Relaxed structures: ReO3

Hydrostatic pressure was applied to ReO3. The atoms and the lattice relaxed at each pressure.

ReO3 (Pm-3m), relaxed in SOGGA (VASP):
{"group": "Pm-3m", "cell": {"a": 3.763}, "sites": [["O", "3d", 0, 0, 0.5], ["Re", "1a", 0, 0, 0]]}

ReO3 (Pm-3m), relaxed in LDA (VASP):
{"group": "Pm-3m", "cell": {"a": 3.75}, "sites": [["O", "3d", 0, 0, 0.5], ["Re", "1a", 0, 0, 0]]}

ReO3 (Pm-3m), relaxed in HSEsol (our DFT code):
{"group": "Pm-3m", "cell": {"a": 3.711}, "sites": [["O", "3d", 0, 0, 0.5], ["Re", "1a", 0, 0, 0]]}

ReO3 (Pm-3m), relaxed in vdW-DF (SIESTA):
{"group": "Pm-3m", "cell": {"a": 3.807}, "sites": [["O", "3d", 0, 0, 0.5], ["Re", "1a", 0, 0, 0]]}

ReO3 (Pm-3m), at 3 GPa, relaxed in PBEsol (our DFT code):
{"group": "Pm-3m", "cell": {"a": 3.732}, "sites": [["O", "3d", 0, 0, 0.5], ["Re", "1a", 0, 0, 0]]}

ReO3 (Pm-3m), at 3 GPa, relaxed in SOGGA (VASP):
{"group": "Pm-3m", "cell": {"a": 3.749}, "sites": [["O", "3d", 0, 0, 0.5], ["Re", "1a", 0, 0, 0]]}

ReO3 (Pm-3m), at 3 GPa, relaxed in LDA (VASP):
{"group": "Pm-3m", "cell": {"a": 3.736}, "sites": [["O", "3d", 0, 0, 0.5], ["Re", "1a", 0, 0, 0]]}

ReO3 (Pm-3m), at 3 GPa, relaxed in r2SCAN (our DFT code):
{"group": "Pm-3m", "cell": {"a": 3.732}, "sites": [["O", "3d", 0, 0, 0.5], ["Re", "1a", 0, 0, 0]]}

ReO3 (Pm-3m), at 3 GPa, relaxed in HSE06 (our DFT code):
{"group": "Pm-3m", "cell": {"a": 3.715}, "sites": [["O", "3d", 0, 0, 0.5], ["Re", "1a", 0, 0, 0]]}

ReO3 (Pm-3m), at 3 GPa, relaxed in HSEsol (our DFT code):
{"group": "Pm-3m", "cell": {"a": 3.699}, "sites": [["O", "3d", 0, 0, 0.5], ["Re", "1a", 0, 0, 0]]}

ReO3 (Pm-3m), at 3 GPa, relaxed in vdW-DF (SIESTA):
{"group": "Pm-3m", "cell": {"a": 3.79}, "sites": [["O", "3d", 0, 0, 0.5], ["Re", "1a", 0, 0, 0]]}

ReO3 (Pm-3m), at 6 GPa, relaxed in PBEsol (our DFT code):
{"group": "Pm-3m", "cell": {"a": 3.719}, "sites": [["O", "3d", 0, 0, 0.5], ["Re", "1a", 0, 0, 0]]}

ReO3 (Pm-3m), at 6 GPa, relaxed in SOGGA (VASP):
{"group": "Pm-3m", "cell": {"a": 3.735}, "sites": [["O", "3d", 0, 0, 0.5], ["Re", "1a", 0, 0, 0]]}

ReO3 (Pm-3m), at 6 GPa, relaxed in r2SCAN (our DFT code):
{"group": "Pm-3m", "cell": {"a": 3.719}, "sites": [["O", "3d", 0, 0, 0.5], ["Re", "1a", 0, 0, 0]]}

ReO3 (Pm-3m), at 6 GPa, relaxed in HSE06 (our DFT code):
{"group": "Pm-3m", "cell": {"a": 3.703}, "sites": [["O", "3d", 0, 0, 0.5], ["Re", "1a", 0, 0, 0]]}

ReO3 (Pm-3m), at 6 GPa, relaxed in HSEsol (our DFT code):
{"group": "Pm-3m", "cell": {"a": 3.687}, "sites": [["O", "3d", 0, 0, 0.5], ["Re", "1a", 0, 0, 0]]}

ReO3 (Pm-3m), at 12 GPa, relaxed in PBEsol (our DFT code):
{"group": "Pm-3m", "cell": {"a": 3.694}, "sites": [["O", "3d", 0, 0, 0.5], ["Re", "1a", 0, 0, 0]]}

ReO3 (Pm-3m), at 12 GPa, relaxed in SOGGA (VASP):
{"group": "Pm-3m", "cell": {"a": 3.711}, "sites": [["O", "3d", 0, 0, 0.5], ["Re", "1a", 0, 0, 0]]}

ReO3 (Pm-3m), at 12 GPa, relaxed in r2SCAN (our DFT code):
{"group": "Pm-3m", "cell": {"a": 3.695}, "sites": [["O", "3d", 0, 0, 0.5], ["Re", "1a", 0, 0, 0]]}

ReO3 (Pm-3m), at 12 GPa, relaxed in HSE06 (our DFT code):
{"group": "Pm-3m", "cell": {"a": 3.68}, "sites": [["O", "3d", 0, 0, 0.5], ["Re", "1a", 0, 0, 0]]}

ReO3 (Pm-3m), at 12 GPa, relaxed in HSEsol (our DFT code):
{"group": "Pm-3m", "cell": {"a": 3.665}, "sites": [["O", "3d", 0, 0, 0.5], ["Re", "1a", 0, 0, 0]]}
